Crystal record: Ag2FeSiS4 (Fmm2)

This crystal was derived from Ag2FeSnS4 (I-42m) by replacing Sn by Si.

Method
Our DFT code relaxed the cell in PBEsol, with our DFT code's soft PAW datasets, plane waves to 420 eV, Gaussian smearing of 0.1 eV. A copy was also relaxed with the hybrid HSE06 (our DFT code).

Computing times, on virtual CPUs of a shared AMD EPYC server
Method | k-points | One run
PBEsol (our DFT code) | 5×5×4 | 3.2 min on 1 CPU
r2SCAN (our DFT code) | 5×5×4 | 89 s on 2 CPUs
TM (VASP) | 5×5×4 | not given
Hartree-Fock (VASP) | 3×3×2 | not given
HSE06 (our DFT code) | 5×5×4 | 1.7 min on 12 CPUs
HSE06 (VASP) | 3×3×2 | not given
PBEsol+DMFT (w2dynamics) | 8×8×8 | not given
One run is the wall time to compute the 16-atom cell from scratch, at fixed geometry with those k-points, plus any analysis of its bands, orbitals and charges, which differs between methods. DMFT's k-points and times are for primitive cells, which can have fewer atoms, and one run covers its bands and all the iterations of its loop.

To within 0.02 Å, the relaxed crystal has the higher symmetry I-42m. In a test of crystals so near a higher symmetry, about one in twenty had stopped over 1 meV per atom short of its minimum. The formation energy's elemental references include the S8 molecule. Bulk Ag2FeSiS4 was computed with one antiparallel order, which can lower its symmetry. At its relaxed geometry under PBEsol, the parallel order ends about 25 meV per magnetic atom higher, and no other order was tried.

Structure
The crystal is orthorhombic (Fmm2). Its 16-atom cell in fractional coordinates:
a, b, c = 6.869, 6.869, 7.387 Å; α, β, γ = 90°, 90°, 65.02°
S 0.6344 0.1531 0
S 0.6062 0.6062 0.7598
S 0.1531 0.6344 0
S 0.1062 0.1062 0.7402
S 0.1344 0.6531 0.5
S 0.1062 0.1062 0.2598
S 0.6531 0.1344 0.5
S 0.6062 0.6062 0.2402
Fe 0.0003 0.0003 0
Fe 0.5003 0.5003 0.5
Ag 0.5 0 0.75
Ag 0 0.5 0.75
Ag 0 0.5 0.25
Ag 0.5 0 0.25
Si 0.4999 0.4999 0
Si 0.9999 0.9999 0.5

Properties
Method | Band gap (eV) | Formation energy (eV/atom) | Volume per atom (Å³)
PBEsol | 0.15 | −0.339 | 19.75
HSE06 | 2.81 | −0.583 | 21.22

The PBEsol gap is so narrow that the bands may be crossed or inverted. Hartree-Fock typically makes a semiconductor's gap 5.9 eV too wide. Hartree-Fock in the program VASP disagrees on the band gap, giving 9.55 eV. Dynamical mean-field theory (PBEsol+DMFT in w2dynamics; U = 6.6 eV and J = 0.82 eV on Fe d; a static U of 3 eV on S p) describes the paramagnet at 600 K. Such results depend on U and J, and a gap is typically 0.6 eV off. The paramagnet is an insulator, whose states are 80% Fe d just below the gap and 59% just above. It has a gap of about 1.3 eV and unscreened d moments of up to 3.7 μB.

Stability
At 0 K, PBEsol finds no imaginary vibration at the zone centre.